Computed properties of InB7P8 (Imm2)

This crystal was modelled from AlB7N8 (Imm2; itself made from BN by substitution) by replacing N by P, then replacing Al by In.

Structure relaxed by PBE+D3(BJ) in the program VASP.

Computing times, on virtual CPUs of a shared server
Method | k-points | One run
PBE+D3(BJ) (VASP) | 9×9×9 | 3.1 min on 8 CPUs
One run is the wall time to compute the 16-atom cell from scratch, at fixed geometry with those k-points, plus any analysis of its bands, orbitals and charges, which differs between methods.

A machine-learned potential finds that this structure, once disturbed, distorts and gains at least 533 meV per atom. The density of states is a broadened average over interpolated bands, and can be 20% or more from the value at the Fermi level itself. The formation energy's elemental references include orthorhombic P.

Property | PBE+D3(BJ)
Formation energy (eV/atom) | 0.347
Volume per atom (Å³) | 16.75
Density of states within 0.4 eV of E_F (states/eV per atom) | 0.06

It has no band gap in PBE+D3(BJ), and the states at the Fermi level are mainly B p and P p. The tight-binding model GFN1-xTB has no result, as it relaxes the crystal to another structure.

In PBE+D3(BJ) it is unstable against its elements.

The crystal is orthorhombic (Imm2). Its primitive cell in POSCAR format:
InB7P8
1.0
-3.3007 0 0
0 0 -5.8685
1.6503 -13.8358 -2.9342
B P In
7 8 1
Direct
0 0.9981 0
0.1249 0.202 0.2498
0.6246 0.7032 0.2492
0.75 0.2526 0.5001
0.8751 0.4519 0.7502
0.25 0.7526 0.4999
0.3754 0.9525 0.7508
0 0.2868 0
0.6251 0.0344 0.2502
0.5 0.8966 0
0.1246 0.535 0.2492
0.7499 0.5848 0.4999
0.3749 0.2847 0.7498
0.2501 0.0846 0.5001
0.8754 0.7841 0.7508
0.5 0.5295 0